CaZrPb2Si2 (Imm2)

This crystal was derived from BaZrGe2Si2 (Imm2; itself made from CeGeSi by substitution) by replacing Ba by Ca, then replacing Ge by Sn, then replacing Sn by Pb.

Method
PBE: plane-wave DFT (VASP), gave the structure
PET-OMat-S: machine-learned potential, relaxed for itself

Computing times, on virtual CPUs of a shared server
Method | k-points | One run
PBE (VASP) | 10×10×10 | 5.4 min on 2 CPUs
TPSS (VASP) | 10×10×10 | 6.9 min on 6 CPUs
PET-OMat-S | n/a | under 1 s on 1 CPU
One run is the wall time to compute the 6-atom cell from scratch, at fixed geometry with those k-points, plus any analysis of its bands, orbitals and charges, which differs between methods.

The cell's proportions changed by 22% as it relaxed. A machine-learned potential finds that this structure, once disturbed, distorts and gains at least 117 meV per atom. The density of states is a broadened average over interpolated bands, and can be 20% or more from the value at the Fermi level itself.

Properties
Property | Method and value
Formation energy (eV/atom) | PBE gives −0.055, PET-OMat-S gives −0.053
Volume per atom (Å³) | PBE gives 25.70, PET-OMat-S gives 25.74
Density of states at E_F (states/eV per atom) | PBE gives 0.59

It has no band gap in PBE.

Stability
At 0 K, PET-OMat-S finds it unstable, with imaginary vibration at the zone centre (down to 31i cm⁻¹).

Structure
The crystal is orthorhombic (Imm2). Its primitive cell in POSCAR format:
CaZrPb2Si2
1.0
0 -3.5335 0
-3.7808 0 0
1.8904 -1.7667 -11.5426
Si Pb Zr Ca
2 2 1 1
Direct
0.5048 0.4952 0.9903
0.7744 0.7256 0.4512
0.6796 0.3204 0.6408
0.9054 0.5946 0.1892
0.3064 0.1936 0.3871
0.0733 0.9267 0.8534